Relaxed structures: CoNi3Si8

One point defect at a time was put into CoNi3Si8: Co-on-Si antisite; Ni vacancy (site 1 of 2); Si-on-Ni antisite (site 1 of 2). The perfect cell has 24 atoms. Its lattice was held, and the atoms relaxed.

CoNi3Si8 (Fmmm), relaxed in r2SCAN (VASP):
{"group": "Fmmm", "cell": {"a": 7.556, "b": 7.556, "c": 10.699}, "sites": [["Co", "4b", 0, 0, 0.5], ["Ni", "4a", 0, 0, 0], ["Ni", "8f", 0.25, 0.25, 0.25], ["Si", "16m", 0, 0.2487, 0.3759], ["Si", "16n", 0.2487, 0, 0.376]]}

CoNi3Si8 (Fmmm), relaxed in PBEsol (VASP):
{"group": "Fmmm", "cell": {"a": 7.565, "b": 7.565, "c": 10.724}, "sites": [["Co", "4b", 0, 0, 0.5], ["Ni", "4a", 0, 0, 0], ["Ni", "8f", 0.25, 0.25, 0.25], ["Si", "16m", 0, 0.2487, 0.3761], ["Si", "16n", 0.2486, 0, 0.3758]]}

A neutral Co-on-Si antisite in CoNi3Si8 (Fmmm), 24-atom cell, spin-polarized, relaxed in r2SCAN (VASP):
24
Lattice="-2.6716 2.6716 -5.3494 2.6716 -2.6716 -5.3494 -5.3432 -5.3432 0" pbc="T T T"
Co -4.002 -4.002 -9.358
Si -1.348 -1.348 -9.382
Si -4.022 -4.022 -6.76
Si -1.311 -4.008 -6.67
Si -4.008 -1.311 -6.67
Si -1.326 -1.326 -6.674
Si 1.315 -1.338 -6.68
Si -1.338 1.315 -6.68
Co -5.335 -5.335 -5.356
Ni -2.673 -2.673 -5.355
Si -3.93 -6.666 -4.02
Si -1.341 -4.07 -4.018
Si -4.013 -4.013 -4.026
Si -6.666 -3.93 -4.02
Si -4.07 -1.341 -4.018
Si -1.318 -1.318 -4.033
Ni 0.007 -2.681 -2.698
Ni -2.681 0.007 -2.698
Ni -2.724 -5.282 -2.607
Ni -5.282 -2.724 -2.607
Si -1.352 -1.352 -1.363
Si -4.005 -4.005 -1.223
Co -2.634 -2.634 -0.022
Ni -0.06 -0.06 -0.049

A neutral Co-on-Si antisite in CoNi3Si8 (Fmmm), 24-atom cell, spin-polarized, relaxed in PBEsol (VASP):
24
Lattice="-2.6746 2.6746 -5.3622 2.6746 -2.6746 -5.3622 -5.3492 -5.3492 0" pbc="T T T"
Co -4.011 -4.011 -9.372
Si -1.344 -1.344 -9.412
Si -4.024 -4.024 -6.79
Si -1.309 -4 -6.688
Si -4 -1.309 -6.688
Si -1.331 -1.331 -6.688
Si 1.309 -1.343 -6.694
Si -1.343 1.309 -6.694
Co -5.342 -5.342 -5.37
Ni -2.685 -2.685 -5.361
Si -3.917 -6.668 -4.033
Si -1.341 -4.123 -4.028
Si -4.022 -4.022 -4.041
Si -6.668 -3.917 -4.033
Si -4.123 -1.341 -4.028
Si -1.326 -1.326 -4.045
Ni 0.011 -2.688 -2.714
Ni -2.688 0.011 -2.714
Ni -2.734 -5.286 -2.6
Ni -5.286 -2.734 -2.6
Si -1.344 -1.344 -1.38
Si -4.003 -4.003 -1.18
Co -2.618 -2.618 -0.043
Ni -0.052 -0.052 -0.047

A neutral Ni vacancy (site 1 of 2) in CoNi3Si8 (Fmmm), 24-atom cell, relaxed in r2SCAN (VASP):
{"group": "Cmmm", "cell": {"a": 7.556, "b": 10.699, "c": 7.556}, "sites": [["Co", "2b", 0, 0.5, 0], ["Co", "2d", 0, 0, 0.5], ["Ni", "2c", 0, 0.5, 0.5], ["Ni", "8m", 0.25, 0.25, 0.2465], ["Si", "8n", 0, 0.1196, 0.2392], ["Si", "8n", 0, 0.376, 0.2485], ["Si", "8p", 0.2407, 0.1178, 0], ["Si", "8q", 0.2499, 0.3743, 0.5]]}

A neutral Ni vacancy (site 1 of 2) in CoNi3Si8 (Fmmm), 24-atom cell, relaxed in PBEsol (VASP):
{"group": "Cmmm", "cell": {"a": 7.565, "b": 10.724, "c": 7.565}, "sites": [["Co", "2b", 0, 0.5, 0], ["Co", "2d", 0, 0, 0.5], ["Ni", "2c", 0, 0.5, 0.5], ["Ni", "8m", 0.25, 0.25, 0.2465], ["Si", "8n", 0, 0.1196, 0.2394], ["Si", "8n", 0, 0.376, 0.2483], ["Si", "8p", 0.2404, 0.1176, 0], ["Si", "8q", 0.2499, 0.1257, 0.5]]}

A neutral Si-on-Ni antisite (site 1 of 2) in CoNi3Si8 (Fmmm), 24-atom cell, relaxed in r2SCAN (VASP):
{"group": "Cmmm", "cell": {"a": 7.556, "b": 10.699, "c": 7.556}, "sites": [["Co", "2b", 0, 0.5, 0], ["Co", "2d", 0, 0, 0.5], ["Ni", "2c", 0, 0.5, 0.5], ["Ni", "8m", 0.25, 0.25, 0.2535], ["Si", "2a", 0, 0, 0], ["Si", "8n", 0, 0.1286, 0.2618], ["Si", "8n", 0, 0.3767, 0.251], ["Si", "8p", 0.2394, 0.3713, 0], ["Si", "8q", 0.25, 0.1228, 0.5]]}

A neutral Si-on-Ni antisite (site 1 of 2) in CoNi3Si8 (Fmmm), 24-atom cell, relaxed in PBEsol (VASP):
{"group": "Cmmm", "cell": {"a": 7.565, "b": 10.724, "c": 7.565}, "sites": [["Co", "2b", 0, 0.5, 0], ["Co", "2d", 0, 0, 0.5], ["Ni", "2c", 0, 0.5, 0.5], ["Ni", "8m", 0.25, 0.25, 0.2536], ["Si", "2a", 0, 0, 0], ["Si", "8n", 0, 0.1287, 0.262], ["Si", "8n", 0, 0.3766, 0.2512], ["Si", "8p", 0.2391, 0.3713, 0], ["Si", "8q", 0.2499, 0.3773, 0.5]]}
